Computed properties of Cs2Mg2Si2O7 (P-31m)

This crystal was modelled from K2Mg2Si2O7 (P-31m) by replacing K by Cs.

How was it computed?
Structure relaxed by r2SCAN in the program VASP. Also run on that structure: the hybrid HSE06 (Quantum ESPRESSO).

Computing times, on virtual CPUs of a shared AMD EPYC server
Method | k-points | One run
r2SCAN (VASP) | 6×6×4 | not given
LAK (VASP) | 6×6×4 | not given
TASK (GPAW) | 6×6×4 | not given
HSE06 (Quantum ESPRESSO) | 3×3×2 | 4.3 min on 16 CPUs
PBE0 (Quantum ESPRESSO) | 3×3×2 | 5.9 min on 16 CPUs
HSE06+BSE (VASP) | 5×5×3 | not given
One run is the wall time to compute the 13-atom cell from scratch, at fixed geometry with those k-points, plus any analysis of its bands, orbitals and charges, which differs between methods. The time of a method with +BSE in its name includes its semilocal bands and screening, but not the run whose gap it borrows.

For the thermal conductivity, force constants were fitted to randomly displaced supercells, with k-meshes of their own, for the phonons' Boltzmann equation with three-phonon, four-phonon and isotope scattering. The crystal is perfect, ordered and at its 0 K volume, and conduction and scattering by electrons are left out. With r2SCAN or PBEsol, half of about 90 measured crystals came within a fifth and nine in ten within a factor of 2, not counting the softest and most anharmonic, for which no value is given. Heat that tunnels between modes is added, by Wigner's formula. Where no program gave Born charges under r2SCAN, PBEsol's were used, which in eleven tests changed a value by up to 4%. Where vibrations are sensitive to thermal motion, as here, PBEsol has typically come out a sixth too low. A learned potential lacks long-range dipole forces, and is typically 10 to 25% from DFT.

Where are the atoms?
data_Cs2Mg2Si2O7
_symmetry_space_group_name_H-M 'P-31m'
_symmetry_Int_Tables_number 162
_cell_length_a 5.348
_cell_length_b 5.348
_cell_length_c 6.783
_cell_angle_alpha 90
_cell_angle_beta 90
_cell_angle_gamma 120
loop_
_atom_site_label
_atom_site_fract_x
_atom_site_fract_y
_atom_site_fract_z
O1 0 0 0
O2 0 0.2962 0.3287
Mg1 0.3333 0.6667 0.5
Si1 0 0 0.2628
Cs1 0.3333 0.6667 0

What does the calculation predict?
Property | Method and value
Band gap (eV) | r2SCAN gives 5.21, HSE06 gives 6.10
Formation energy (eV/atom) | r2SCAN gives −2.618
Volume per atom (Å³) | r2SCAN gives 12.92
Mean lattice thermal conductivity at 300 K (W/(m K)) | r2SCAN gives 3.03

In r2SCAN the gap is direct; the valence edge is mainly O p. Excitons were added by the Bethe-Salpeter equation (HSE06+BSE, in VASP), on PBEsol bands moved rigidly to the gap of HSE06. The equation's k-mesh and limited bands can put its refractive index 5% off, or 10% near the absorption edge. HSE06's gap is often 1 to 3 eV too narrow in a wide-gap crystal, and about 1 eV in a thin film, which puts the excitons too low by as much, and an index up to 15% too high. In HSE06+BSE, the mean refractive index at 589 nm is 1.90.

What is known of its stability?
At 0 K, r2SCAN finds no imaginary vibration at the zone centre.